Computed properties of LaZrTaO6 (P-31c)

This crystal was modelled from LaTiTaO6 (P-31c) by replacing Ti by Zr.

Structure relaxed by r2SCAN in our DFT code. Also run on that structure: G0W0@r2SCAN (VASP). Relaxed separately: PBEsol (our DFT code).

Computing times, on virtual CPUs of a shared AMD EPYC server
Method | k-points | One run
r2SCAN (our DFT code) | 5×5×2 | 37 s on 1 CPU
PBEsol (our DFT code) | 5×5×2 | 27 s on 1 CPU
r2SCAN+D3(BJ)-ATM (our DFT code) | 5×5×2 | 19 s on 1 CPU
MVS (VASP) | 5×5×2 | not given
HSE06 (our DFT code) | 3×3×1 | 30 s on 1 CPU
DD-r2SCANH (VASP) | 3×3×1 | not given
G0W0@r2SCAN (VASP) | 3×3×2 | not given
evGW@r2SCAN (VASP) | 3×3×1 | not given
G0W0+BSE (VASP) | 5×5×2 | not given
One run is the wall time to compute the 18-atom cell from scratch, at fixed geometry with those k-points, plus any analysis of its bands, orbitals and charges, which differs between methods. One run of DD-r2SCANH (VASP) leaves out the run for its permittivity. The time of a method with +BSE in its name includes its semilocal bands and screening, but not the run whose gap it borrows.

The G0W0@r2SCAN k-mesh misses a band edge, which was reached by a step of 0.18 eV along the r2SCAN bands. A static permittivity above about 25 can be sensitive to the pseudopotential for Ta. Programs then differ by 10 to 40%, and two that agree can share an error.

data_LaZrTaO6
_symmetry_space_group_name_H-M 'P-31c'
_symmetry_Int_Tables_number 163
_cell_length_a 5.419
_cell_length_b 5.419
_cell_length_c 10.207
_cell_angle_alpha 90
_cell_angle_beta 90
_cell_angle_gamma 120
loop_
_atom_site_label
_atom_site_fract_x
_atom_site_fract_y
_atom_site_fract_z
O1 0.3746 0.0144 0.1423
Zr1 0.3333 0.6667 0.25
La1 0 0 0
Ta1 0.6667 0.3333 0.25

Band gap (eV): r2SCAN gives 4.78, G0W0@r2SCAN gives 6.37, PBEsol gives 4.22
Formation energy (eV/atom): r2SCAN gives −3.541, PBEsol gives −3.315
Volume per atom (Å³): r2SCAN gives 14.42, PBEsol gives 14.19
Mean static permittivity: r2SCAN gives 25.9, PBEsol gives 26.8
Bulk modulus (GPa): PBEsol gives 141

In r2SCAN the gap is indirect; the valence edge is mainly O p; the conduction edge is mainly Ta d and Zr d. evGW@r2SCAN tends to overestimate gaps. The self-consistent evGW@r2SCAN in the program VASP gives a band gap of 7.28 eV.

At 0 K, r2SCAN finds no imaginary vibration at the zone centre.